Crystal record: Ca3Y3Sn2 (Pmmm)

This crystal was derived from Ca3La3Sn2 (Pmmm; itself made from La3Pb by substitution) by replacing La by Y.

PBEsol: plane-wave DFT (VASP), gave the structure
PET-OMat-S: machine-learned potential, relaxed for itself
rSCAN: meta-GGA DFT (VASP), at the PBEsol geometry

Computing times, on virtual CPUs of a shared server
Method | k-points | One run
PBEsol (VASP) | 8×8×4 | 1.7 min on 8 CPUs
rSCAN (VASP) | 8×8×4 | 9.6 min on 4 CPUs
PET-OMat-S | n/a | under 1 s on 1 CPU
One run is the wall time to compute the 8-atom cell from scratch, at fixed geometry with those k-points, plus any analysis of its bands, orbitals and charges, which differs between methods.

The density of states is a broadened average over interpolated bands, and can be 20% or more from the value at the Fermi level itself.

Property | Method and value
Formation energy (eV/atom) | PBEsol gives −0.418, PET-OMat-S gives −0.373
Volume per atom (Å³) | PBEsol gives 28.39, PET-OMat-S gives 29.90
Bulk modulus (GPa) | PET-OMat-S gives 37
Density of states at E_F (states/eV per atom) | PBEsol gives 1.01, rSCAN gives 0.92
Highest phonon at Γ (cm⁻¹) | PET-OMat-S gives 217

It has no band gap in PBEsol, and the states at the Fermi level are mainly Y d.

At 0 K, local-orbital PBE in the program CP2K finds no imaginary vibration at the zone centre, though PET-OMat-S finds a vibration that is very soft or unstable.

The crystal is orthorhombic (Pmmm). Its primitive cell in extended XYZ format, in Å:
8
Lattice="-4.8192 0 0 0 -4.7351 0 0 0 9.9531" pbc="T T T"
Ca -2.41 0 0
Ca 0 -2.368 0
Ca -2.41 0 4.977
Sn 0 0 7.406
Sn 0 0 2.547
Y -2.41 -2.368 7.424
Y 0 -2.368 4.977
Y -2.41 -2.368 2.53